Relaxed structures: PdSeS

A uniaxial stress strained PdSeS along [001]. Positive strain is tensile. Indices refer to the conventional cell of the ordered crystal (P21/c). The atoms and the rest of the lattice relaxed, so that the only stress is the imposed one.

PdSeS (P21/c), -2% uniaxial strain along [001], relaxed in rev-vdW-DF2 (VASP):
{"group": "P2_1/c", "cell": {"a": 5.732, "b": 7.782, "c": 5.54, "beta": 90.58}, "sites": [["Pd", "2a", 0, 0, 0], ["Pd", "2d", 0.5, 0, 0.5], ["S", "4e", 0.1133, 0.5777, 0.8947], ["Se", "4e", 0.3866, 0.1076, 0.8968]]}

PdSeS (P21/c), -1% uniaxial strain along [001], relaxed in rev-vdW-DF2 (VASP):
{"group": "P2_1/c", "cell": {"a": 5.732, "b": 7.696, "c": 5.596, "beta": 90.57}, "sites": [["Pd", "2a", 0, 0, 0], ["Pd", "2d", 0.5, 0, 0.5], ["S", "4e", 0.1131, 0.5771, 0.8932], ["Se", "4e", 0.3866, 0.1072, 0.8948]]}

PdSeS (P21/c), +1% uniaxial strain along [001], relaxed in rev-vdW-DF2 (VASP):
{"group": "P2_1/c", "cell": {"a": 5.784, "b": 7.222, "c": 5.709, "beta": 90.33}, "sites": [["Pd", "2a", 0, 0, 0], ["Pd", "2d", 0.5, 0, 0.5], ["S", "4e", 0.1113, 0.5774, 0.8917], ["Se", "4e", 0.3874, 0.1109, 0.893]]}

PdSeS (P21/c), +2% uniaxial strain along [001], relaxed in rev-vdW-DF2 (VASP):
{"group": "P2_1/c", "cell": {"a": 5.783, "b": 7.147, "c": 5.766, "beta": 90.31}, "sites": [["Pd", "2a", 0, 0, 0], ["Pd", "2d", 0.5, 0, 0.5], ["S", "4e", 0.1108, 0.5772, 0.891], ["Se", "4e", 0.3876, 0.1108, 0.8915]]}

PdSeS (P21/c), +2% uniaxial strain along [001], other dimensions held, relaxed in rev-vdW-DF2 (VASP):
{"group": "P2_1/c", "cell": {"a": 5.739, "b": 7.561, "c": 5.766, "beta": 90.53}, "sites": [["Pd", "2a", 0, 0, 0], ["Pd", "2d", 0.5, 0, 0.5], ["S", "4e", 0.1125, 0.5734, 0.8899], ["Se", "4e", 0.3874, 0.1051, 0.8902]]}
